Relaxed structures: W2MoSi6

Films of W2MoSi6 with (001) faces were cut to different thicknesses. Each has the bulk's composition, and bare surfaces. Indices refer to the conventional cell of the ordered crystal (C222). On the hexagonal axes of the simpler crystal in which Mo and W aren't told apart, (001) is of the type {0001}. The in-plane lattice was held at the bulk's, and all atoms relaxed.

W2MoSi6 (C222), relaxed in r2SCAN+rVV10 (VASP):
{"group": "C222", "cell": {"a": 4.576, "b": 7.932, "c": 6.593}, "sites": [["Mo", "2c", 0, 0.5, 0.5], ["Si", "4h", 0, 0.1629, 0.5], ["Si", "8l", 0.2462, 0.0817, 0.1673], ["W", "4k", 0.25, 0.25, 0.8333]]}

The (001) surface of W2MoSi6 (C222), 6.6 Å film, relaxed in r2SCAN+rVV10 (VASP):
9
Lattice="4.5788 -0.0002 0 -2.286 3.9635 0 0 0 17.3924" pbc="T T F"
Si 3.419 0.701 6.443
Si -1.126 3.262 6.443
W 1.146 1.982 6.672
Si 1.07 0.617 8.696
Mo -1.143 1.982 8.696
Si 1.223 3.346 8.696
W 2.289 0 10.721
Si -0.026 1.355 10.95
Si 2.319 2.608 10.95

The (001) surface of W2MoSi6 (C222), 13.2 Å film, relaxed in r2SCAN+rVV10 (VASP):
18
Lattice="4.5788 -0.0002 0 -2.286 3.9635 0 0 0 23.986" pbc="T T F"
Si 3.423 0.72 6.442
Si -1.13 3.243 6.442
W 1.146 1.982 6.684
Si 1.11 0.61 8.693
Si 1.183 3.353 8.693
Mo -1.143 1.982 8.751
W 2.289 0 10.908
Si 0.009 1.293 10.89
Si 2.284 2.67 10.89
Si 3.455 0.64 13.096
W 1.146 1.982 13.078
Si -1.162 3.324 13.096
Mo -1.143 1.982 15.235
Si 1.084 0.655 15.293
Si 1.209 3.308 15.293
W 2.289 0 17.302
Si -0.045 1.361 17.544
Si 2.338 2.602 17.544

The (001) surface of W2MoSi6 (C222), 19.8 Å film, relaxed in r2SCAN+rVV10 (VASP):
27
Lattice="4.5788 -0.0002 0 -2.286 3.9635 0 0 0 30.5797" pbc="T T F"
Si 3.418 0.722 6.436
Si -1.125 3.242 6.436
W 1.146 1.982 6.686
Si 1.112 0.601 8.69
Mo -1.143 1.982 8.738
Si 1.18 3.363 8.69
W 2.289 0 10.913
Si 0.012 1.298 10.889
Si 2.281 2.665 10.889
Si 3.458 0.65 13.096
W 1.146 1.982 13.105
Si -1.165 3.313 13.096
Si 1.115 0.643 15.29
Mo -1.143 1.982 15.29
Si 1.178 3.32 15.29
W 2.289 0 17.475
Si -0.001 1.296 17.484
Si 2.294 2.667 17.484
Si 3.449 0.64 19.691
W 1.146 1.982 19.667
Si -1.156 3.324 19.691
Mo -1.143 1.982 21.842
Si 1.077 0.662 21.89
Si 1.216 3.301 21.89
W 2.289 0 23.894
Si -0.044 1.366 24.143
Si 2.336 2.597 24.143
